Relaxed structures: MnFe3

A uniaxial stress strained MnFe3 along [001]. Positive strain is tensile. Indices refer to the conventional cell of the ordered crystal (C2/m). On the cubic axes of the simpler crystal in which Mn and Fe aren't told apart, [001] is of the type <332>. The atoms and the rest of the lattice relaxed, so that the only stress is the imposed one.

MnFe3 (C2/m), spin-polarized, relaxed in PBE (VASP):
{"group": "C2/m", "cell": {"a": 4.379, "b": 2.453, "c": 8.211, "beta": 97.79}, "sites": [["Fe", "2d", 0, 0.5, 0.5], ["Fe", "4i", 0.2405, 0.5, 0.2509], ["Mn", "2a", 0, 0, 0]]}

MnFe3 (C2/m), +1.5% uniaxial strain along [001], spin-polarized, relaxed in PBE (VASP):
{"group": "C2/m", "cell": {"a": 4.361, "b": 2.451, "c": 8.331, "beta": 97.83}, "sites": [["Fe", "2d", 0, 0.5, 0.5], ["Fe", "4i", 0.2404, 0.5, 0.2511], ["Mn", "2a", 0, 0, 0]]}

MnFe3 (C2/m), +3% uniaxial strain along [001], spin-polarized, relaxed in PBE (VASP):
{"group": "C2/m", "cell": {"a": 4.348, "b": 2.451, "c": 8.454, "beta": 97.83}, "sites": [["Fe", "2d", 0, 0.5, 0.5], ["Fe", "4i", 0.2401, 0.5, 0.2511], ["Mn", "2a", 0, 0, 0]]}

MnFe3 (C2/m), +4.5% uniaxial strain along [001], spin-polarized, relaxed in PBE (VASP):
{"group": "C2/m", "cell": {"a": 4.337, "b": 2.451, "c": 8.577, "beta": 97.81}, "sites": [["Fe", "2d", 0, 0.5, 0.5], ["Fe", "4i", 0.2398, 0.5, 0.2512], ["Mn", "2a", 0, 0, 0]]}

MnFe3 (C2/m), +4.5% uniaxial strain along [001], other dimensions held, spin-polarized, relaxed in PBE (VASP):
{"group": "C2/m", "cell": {"a": 4.38, "b": 2.452, "c": 8.577, "beta": 98.18}, "sites": [["Fe", "2d", 0, 0.5, 0.5], ["Fe", "4i", 0.2392, 0.5, 0.2514], ["Mn", "2a", 0, 0, 0]]}
